WMo3Se4S2Te2 (Pm)

This crystal was built from WMo3Se6Te2 (Pm; itself made from MoSe2 by substitution) by replacing 33.3% of the Se by S in an ordered pattern.

Structure relaxed by PBE+D3(BJ) in the program VASP. Also run on that structure: G0W0@PBE (VASP).

Computing times, on virtual CPUs of a shared server
Method | k-points | One run
PBE+D3(BJ) (VASP) | 4×7×2 | not given
HSE06@PBE (GPAW) | 2×4×1 | 83 s on 2 CPUs
G0W0@PBE (VASP) | 2×3×1 | not given
One run is the wall time to compute the 12-atom cell from scratch, at fixed geometry with those k-points, plus any analysis of its bands, orbitals and charges, which differs between methods.

The G0W0@PBE gap is rough, as its k-mesh is coarse. Spin-orbit coupling is left out of the properties listed below, though the crystal holds Te and W. The formation energy's elemental references include the S8 molecule.

The crystal is monoclinic, Pm (No. 6), with a = 5.689 Å, b = 3.299 Å, c = 13.076 Å, β = 90.6°. Its sites are Se 1a (0.336, 0, 0.1261), 1a (0.347, 0, 0.3809), 1b (0.840, 1/2, 0.1235), 1a (0.655, 0, 0.6255); S 1b (0.161, 1/2, 0.8657), 1b (0.842, 1/2, 0.3682); Mo 1b (0.171, 1/2, 0.2541), 1a (0.321, 0, 0.7518), 1a (0.678, 0, 0.2524); Te 1b (0.157, 1/2, 0.6026), 1a (0.661, 0, 0.8979); W 1b (0.830, 1/2, 0.7515).

Property | Method and value
Band gap (eV) | PBE+D3(BJ) gives 0.71, G0W0@PBE gives 1.03
Formation energy (eV/atom) | PBE+D3(BJ) gives −0.603
Volume per atom (Å³) | PBE+D3(BJ) gives 20.45

In PBE+D3(BJ) the gap is indirect; the valence edge is mainly Te p, Mo d and W d; the conduction edge is mainly Mo d. Local-orbital optB88-vdW in the program CP2K disagrees on the volume per atom, giving 22.32 Å³. mBJ in the program VASP has no result, as it failed a test of convergence.

At 0 K, the machine-learned potential SevenNet-l3i5+D3(BJ) finds no imaginary vibration in a supercell of 24 atoms.